Relaxed structures: Hg3SeTe2

In Hg3SeTe2, one Te atom in 16 (site 3 of 4) was replaced by Sb or I. All runs used one cell of 48 atoms, in which the atoms and the lattice relaxed.

Hg3SeTe2 (P3m1), relaxed in r2SCAN+D3(BJ)-ATM:
{"group": "P3m1", "cell": {"a": 4.539, "c": 22.211}, "sites": [["Hg", "1a", 0, 0, 0.4971], ["Hg", "1a", 0, 0, 0.9962], ["Hg", "1b", "1/3", "2/3", 0.3429], ["Hg", "1b", "1/3", "2/3", 0.8241], ["Hg", "1c", "2/3", "1/3", 0.1692], ["Hg", "1c", "2/3", "1/3", 0.6697], ["Se", "1a", 0, 0, 0.3771], ["Se", "1b", "1/3", "2/3", 0.7043], ["Te", "1a", 0, 0, 0.8697], ["Te", "1b", "1/3", "2/3", 0.215], ["Te", "1c", "2/3", "1/3", 0.0424], ["Te", "1c", "2/3", "1/3", 0.5422]]}

Hg3SeTe2 (P3m1), relaxed in HISS:
{"group": "P3m1", "cell": {"a": 4.523, "c": 22.131}, "sites": [["Hg", "1a", 0, 0, 0.1691], ["Hg", "1a", 0, 0, 0.6694], ["Hg", "1b", "1/3", "2/3", 0.4973], ["Hg", "1b", "1/3", "2/3", 0.9965], ["Hg", "1c", "2/3", "1/3", 0.3423], ["Hg", "1c", "2/3", "1/3", 0.8247], ["Se", "1b", "1/3", "2/3", 0.3772], ["Se", "1c", "2/3", "1/3", 0.7049], ["Te", "1a", 0, 0, 0.0422], ["Te", "1a", 0, 0, 0.5421], ["Te", "1b", "1/3", "2/3", 0.8699], ["Te", "1c", "2/3", "1/3", 0.2145]]}

Sb substituting for Te (site 3 of 4) in Hg3SeTe2 (P3m1), 1 in 16, spin-polarized, relaxed in r2SCAN:
{"group": "P3m1", "cell": {"a": 9.096, "c": 22.393}, "sites": [["Hg", "1a", 0, 0, 0.1765], ["Hg", "1a", 0, 0, 0.6647], ["Hg", "1b", "1/3", "2/3", 0.0091], ["Hg", "1b", "1/3", "2/3", 0.5054], ["Hg", "1c", "2/3", "1/3", 0.3311], ["Hg", "1c", "2/3", "1/3", 0.8274], ["Hg", "3d", 0.1618, 0.3237, 0.8312], ["Hg", "3d", 0.1671, 0.3341, 0.3305], ["Hg", "3d", 0.3327, 0.1664, 0.5026], ["Hg", "3d", 0.3335, 0.1668, 0.0025], ["Hg", "3d", 0.5023, 0.0046, 0.1761], ["Hg", "3d", 0.5025, 0.005, 0.6562], ["Sb", "1a", 0, 0, 0.7863], ["Se", "1a", 0, 0, 0.2954], ["Se", "1b", "1/3", "2/3", 0.624], ["Se", "3d", 0.3324, 0.1662, 0.6216], ["Se", "3d", 0.5003, 0.0006, 0.2951], ["Te", "1b", "1/3", "2/3", 0.1334], ["Te", "1c", "2/3", "1/3", 0.4574], ["Te", "1c", "2/3", "1/3", 0.9553], ["Te", "3d", 0.0037, 0.5018, 0.7848], ["Te", "3d", 0.1674, 0.3347, 0.4574], ["Te", "3d", 0.1689, 0.3378, 0.9577], ["Te", "3d", 0.3325, 0.1663, 0.129]]}

Sb substituting for Te (site 3 of 4) in Hg3SeTe2 (P3m1), 1 in 16, spin-polarized, relaxed in PBEsol:
{"group": "P3m1", "cell": {"a": 9.014, "c": 22.183}, "sites": [["Hg", "1a", 0, 0, 0.1762], ["Hg", "1a", 0, 0, 0.6632], ["Hg", "1b", "1/3", "2/3", 0.0076], ["Hg", "1b", "1/3", "2/3", 0.505], ["Hg", "1c", "2/3", "1/3", 0.3304], ["Hg", "1c", "2/3", "1/3", 0.8278], ["Hg", "3d", 0.162, 0.3239, 0.8312], ["Hg", "3d", 0.1668, 0.3337, 0.3306], ["Hg", "3d", 0.3336, 0.1668, 0.5028], ["Hg", "3d", 0.3337, 0.1668, 0.0029], ["Hg", "3d", 0.5015, 0.003, 0.1761], ["Hg", "3d", 0.502, 0.0041, 0.6568], ["Sb", "1a", 0, 0, 0.7856], ["Se", "1a", 0, 0, 0.2953], ["Se", "1b", "1/3", "2/3", 0.624], ["Se", "3d", 0.3328, 0.1664, 0.6219], ["Se", "3d", 0.5001, 0.0002, 0.2953], ["Te", "1b", "1/3", "2/3", 0.1323], ["Te", "1c", "2/3", "1/3", 0.457], ["Te", "1c", "2/3", "1/3", 0.9554], ["Te", "3d", 0.0037, 0.5019, 0.7851], ["Te", "3d", 0.1672, 0.3344, 0.4576], ["Te", "3d", 0.1684, 0.3368, 0.9575], ["Te", "3d", 0.3329, 0.1665, 0.1291]]}

Sb substituting for Te (site 3 of 4) in Hg3SeTe2 (P3m1), 1 in 16, spin-polarized, relaxed in r2SCAN+D3(BJ)-ATM:
{"group": "P3m1", "cell": {"a": 9.054, "c": 22.285}, "sites": [["Hg", "1a", 0, 0, 0.1767], ["Hg", "1a", 0, 0, 0.6643], ["Hg", "1b", "1/3", "2/3", 0.0093], ["Hg", "1b", "1/3", "2/3", 0.5057], ["Hg", "1c", "2/3", "1/3", 0.3309], ["Hg", "1c", "2/3", "1/3", 0.8273], ["Hg", "3d", 0.1617, 0.3235, 0.8312], ["Hg", "3d", 0.1671, 0.3342, 0.3304], ["Hg", "3d", 0.3327, 0.1663, 0.5025], ["Hg", "3d", 0.3335, 0.1668, 0.0025], ["Hg", "3d", 0.5024, 0.0049, 0.1761], ["Hg", "3d", 0.5025, 0.0051, 0.6562], ["Sb", "1a", 0, 0, 0.7862], ["Se", "1a", 0, 0, 0.2956], ["Se", "1b", "1/3", "2/3", 0.6243], ["Se", "3d", 0.3322, 0.1661, 0.6217], ["Se", "3d", 0.5003, 0.0007, 0.2952], ["Te", "1b", "1/3", "2/3", 0.1336], ["Te", "1c", "2/3", "1/3", 0.4573], ["Te", "1c", "2/3", "1/3", 0.9551], ["Te", "3d", 0.004, 0.502, 0.7848], ["Te", "3d", 0.1675, 0.335, 0.4574], ["Te", "3d", 0.169, 0.338, 0.9576], ["Te", "3d", 0.3324, 0.1662, 0.1289]]}

I substituting for Te (site 3 of 4) in Hg3SeTe2 (P3m1), 1 in 16, relaxed in r2SCAN:
{"group": "P3m1", "cell": {"a": 9.153, "c": 22.375}, "sites": [["Hg", "1a", 0, 0, 0.1775], ["Hg", "1a", 0, 0, 0.6396], ["Hg", "1b", "1/3", "2/3", 0.0055], ["Hg", "1b", "1/3", "2/3", 0.4984], ["Hg", "1c", "2/3", "1/3", 0.3284], ["Hg", "1c", "2/3", "1/3", 0.8368], ["Hg", "3d", 0.0004, 0.5002, 0.1769], ["Hg", "3d", 0.0054, 0.5027, 0.6522], ["Hg", "3d", 0.1665, 0.3331, 0.3298], ["Hg", "3d", 0.185, 0.3701, 0.8348], ["Hg", "3d", 0.3332, 0.1666, 0.0062], ["Hg", "3d", 0.3356, 0.1678, 0.5021], ["I", "1a", 0, 0, 0.787], ["Se", "1a", 0, 0, 0.2964], ["Se", "1b", "1/3", "2/3", 0.6204], ["Se", "3d", 0.0004, 0.5002, 0.2961], ["Se", "3d", 0.335, 0.1675, 0.6232], ["Te", "1b", "1/3", "2/3", 0.1313], ["Te", "1c", "2/3", "1/3", 0.457], ["Te", "1c", "2/3", "1/3", 0.9612], ["Te", "3d", 0.1657, 0.3314, 0.4578], ["Te", "3d", 0.1662, 0.3325, 0.9594], ["Te", "3d", 0.3328, 0.1664, 0.1319], ["Te", "3d", 0.5038, 0.0075, 0.783]]}

I substituting for Te (site 3 of 4) in Hg3SeTe2 (P3m1), 1 in 16, relaxed in PBEsol:
{"group": "P3m1", "cell": {"a": 9.073, "c": 22.123}, "sites": [["Hg", "1a", 0, 0, 0.1769], ["Hg", "1a", 0, 0, 0.6416], ["Hg", "1b", "1/3", "2/3", 0.0047], ["Hg", "1b", "1/3", "2/3", 0.4983], ["Hg", "1c", "2/3", "1/3", 0.3282], ["Hg", "1c", "2/3", "1/3", 0.8359], ["Hg", "3d", 0.0009, 0.5004, 0.1767], ["Hg", "3d", 0.0052, 0.5026, 0.6532], ["Hg", "3d", 0.1665, 0.3329, 0.3291], ["Hg", "3d", 0.1823, 0.3647, 0.8347], ["Hg", "3d", 0.3339, 0.1669, 0.006], ["Hg", "3d", 0.335, 0.1675, 0.5018], ["I", "1a", 0, 0, 0.7866], ["Se", "1a", 0, 0, 0.2966], ["Se", "1b", "1/3", "2/3", 0.6203], ["Se", "3d", 0.0004, 0.5002, 0.2967], ["Se", "3d", 0.3352, 0.1676, 0.6233], ["Te", "1b", "1/3", "2/3", 0.131], ["Te", "1c", "2/3", "1/3", 0.4571], ["Te", "1c", "2/3", "1/3", 0.9608], ["Te", "3d", 0.1657, 0.3314, 0.4576], ["Te", "3d", 0.1659, 0.3318, 0.9596], ["Te", "3d", 0.3332, 0.1666, 0.132], ["Te", "3d", 0.5034, 0.0069, 0.7832]]}

I substituting for Te (site 3 of 4) in Hg3SeTe2 (P3m1), 1 in 16, relaxed in r2SCAN+D3(BJ)-ATM:
{"group": "P3m1", "cell": {"a": 9.112, "c": 22.251}, "sites": [["Hg", "1a", 0, 0, 0.1774], ["Hg", "1a", 0, 0, 0.6401], ["Hg", "1b", "1/3", "2/3", 0.0052], ["Hg", "1b", "1/3", "2/3", 0.4978], ["Hg", "1c", "2/3", "1/3", 0.3282], ["Hg", "1c", "2/3", "1/3", 0.8368], ["Hg", "3d", 0.0007, 0.5004, 0.177], ["Hg", "3d", 0.0057, 0.5029, 0.652], ["Hg", "3d", 0.1664, 0.3329, 0.3297], ["Hg", "3d", 0.1847, 0.3695, 0.8346], ["Hg", "3d", 0.3331, 0.1665, 0.0062], ["Hg", "3d", 0.3359, 0.1679, 0.5024], ["I", "1a", 0, 0, 0.7867], ["Se", "1a", 0, 0, 0.2966], ["Se", "1b", "1/3", "2/3", 0.6201], ["Se", "3d", 0.0005, 0.5003, 0.2965], ["Se", "3d", 0.3351, 0.1675, 0.6236], ["Te", "1b", "1/3", "2/3", 0.1312], ["Te", "1c", "2/3", "1/3", 0.457], ["Te", "1c", "2/3", "1/3", 0.9613], ["Te", "3d", 0.1654, 0.3308, 0.4578], ["Te", "3d", 0.1661, 0.3322, 0.9593], ["Te", "3d", 0.333, 0.1665, 0.1321], ["Te", "3d", 0.5039, 0.0079, 0.7827]]}

I substituting for Te (site 3 of 4) in Hg3SeTe2 (P3m1), 1 in 16, relaxed in HSE06:
{"group": "P3m1", "cell": {"a": 9.143, "c": 22.372}, "sites": [["Hg", "1a", 0, 0, 0.1768], ["Hg", "1a", 0, 0, 0.6393], ["Hg", "1b", "1/3", "2/3", 0.0063], ["Hg", "1b", "1/3", "2/3", 0.4995], ["Hg", "1c", "2/3", "1/3", 0.329], ["Hg", "1c", "2/3", "1/3", 0.8356], ["Hg", "3d", 0.0044, 0.5022, 0.6528], ["Hg", "3d", 0.1665, 0.3331, 0.3298], ["Hg", "3d", 0.1837, 0.3673, 0.8356], ["Hg", "3d", 0.3342, 0.1671, 0.0058], ["Hg", "3d", 0.3349, 0.1675, 0.5014], ["Hg", "3d", 0.5001, 0.0003, 0.1765], ["I", "1a", 0, 0, 0.7882], ["Se", "1a", 0, 0, 0.2957], ["Se", "1b", "1/3", "2/3", 0.6209], ["Se", "3d", 0.0002, 0.5001, 0.2957], ["Se", "3d", 0.335, 0.1675, 0.6225], ["Te", "1b", "1/3", "2/3", 0.1317], ["Te", "1c", "2/3", "1/3", 0.4571], ["Te", "1c", "2/3", "1/3", 0.9605], ["Te", "3d", 0.1661, 0.3323, 0.4576], ["Te", "3d", 0.1665, 0.333, 0.9601], ["Te", "3d", 0.333, 0.1665, 0.1315], ["Te", "3d", 0.503, 0.0059, 0.7838]]}
